Orthorhombic LaLu3As4 from first principles

This crystal was modelled from LaY3As4 (Cmmm) by replacing Y by Lu.

The geometry is from r2SCAN (VASP, 500 eV cutoff) under symmetry constraints. Values from PBEsol (VASP) and the machine-learned potential PET-OMat-S follow a separate relaxation.

Computing times, on virtual CPUs of a shared Intel Xeon server
Method | k-points | One run
r2SCAN (VASP) | 6×6×9 | not given
r2SCAN (GPAW) | 6×6×9 | 12 min on 8 CPUs
PBEsol (VASP) | 6×6×9 | not given
TM (VASP) | 6×6×9 | not given
HSE06 (VASP) | 6×6×8 | not given
PET-OMat-S | n/a | under 1 s on 1 CPU
One run is the wall time to compute the 8-atom cell from scratch, at fixed geometry with those k-points, plus any analysis of its bands, orbitals and charges, which differs between methods. HSE06 (VASP) takes its exact exchange from every second k-point along each axis.

The density of states is a broadened average over interpolated bands, and can be 20% or more from the value at the Fermi level itself.

Formation energy (eV/atom): r2SCAN gives −1.710, PBEsol gives −1.449, PET-OMat-S gives −1.453
Volume per atom (Å³): r2SCAN gives 24.68, PBEsol gives 23.75, PET-OMat-S gives 24.83
Bulk modulus (GPa): PET-OMat-S gives 77
Density of states at E_F (states/eV per atom): r2SCAN gives 0.07, PBEsol gives 0.12

It has no band gap in r2SCAN, and the states at the Fermi level are mainly As p and Lu d. It has none in HSE06 either.

At 0 K, PET-OMat-S finds no imaginary vibration in a supercell of 16 atoms.

The crystal is orthorhombic (Cmmm). Its primitive cell in POSCAR format:
LaLu3As4
1.0
4.1148 -5.82 0
4.1148 5.82 0
0 0 4.1214
As Lu La
4 3 1
Direct
0.2632 0.2632 0.5
0.7368 0.7368 0.5
0.7435 0.2565 0
0.2565 0.7435 0
0.5 0.5 0
0 0.5 0.5
0.5 0 0.5
0 0 0